SbB5N6 (Amm2)

This crystal was modelled from AlB5N6 (Amm2; itself made from BN by substitution) by replacing Al by Sb.

The geometry is from PBE+D3(BJ) (VASP, 520 eV cutoff) under symmetry constraints.

Computing times, on virtual CPUs of a shared server
Method | k-points | One run
PBE+D3(BJ) (VASP) | 11×11×5 | 4.5 min on 1 CPU
r2SCAN+rVV10 (VASP) | 11×11×5 | 2.9 min on 6 CPUs
One run is the wall time to compute the 12-atom cell from scratch, at fixed geometry with those k-points, plus any analysis of its bands, orbitals and charges, which differs between methods.

An atom moved by 0.8 Å as the cell relaxed, so its bonds may not be those that it was built with. A machine-learned potential finds that this structure, once disturbed, distorts and gains at least 521 meV per atom. The density of states is a broadened average over interpolated bands, and can be 20% or more from the value at the Fermi level itself. The orbitals' densities at the program's own Fermi level add up to more than the PBE+D3(BJ) density of states. Two such values in three are over 10% too low, and some by half.

data_SbB5N6
_symmetry_space_group_name_H-M 'Amm2'
_symmetry_Int_Tables_number 38
_cell_length_a 6.574
_cell_length_b 2.603
_cell_length_c 14.754
_cell_angle_alpha 90
_cell_angle_beta 90
_cell_angle_gamma 90
loop_
_atom_site_label
_atom_site_fract_x
_atom_site_fract_y
_atom_site_fract_z
B1 0 0 0.0351
B2 0.5 0 0.6485
B3 0 0 0.7012
B4 0.5 0 0.2829
B5 0 0 0.3664
N1 0 0 0.589
N2 0.5 0 0.1098
N3 0 0 0.2552
N4 0.5 0 0.7422
N5 0 0 0.921
N6 0.5 0 0.3745
Sb1 0.5 0 0.9742

Formation energy (eV/atom): PBE+D3(BJ) gives −0.371
Volume per atom (Å³): PBE+D3(BJ) gives 10.52
Density of states within 0.4 eV of E_F (states/eV per atom): PBE+D3(BJ) gives 0.23

It has no band gap in PBE+D3(BJ).